Relaxed structures: WMoN2Br2

In WMoN2Br2, every W atom was replaced by Sn, Te or Re. Each began in the structure of WMoN2Br2, and the atoms and the lattice relaxed within its symmetry.

WMoN2Br2 (P-6m2), unstable to distortion according to a learned potential, relaxed in PBE (VASP):
{"group": "P-6m2", "cell": {"a": 3.066, "c": 11.235}, "sites": [["Br", "2i", "2/3", "1/3", 0.3245], ["Mo", "1e", "2/3", "1/3", 0], ["N", "2h", "1/3", "2/3", 0.0991], ["W", "1d", "1/3", "2/3", 0.5]]}
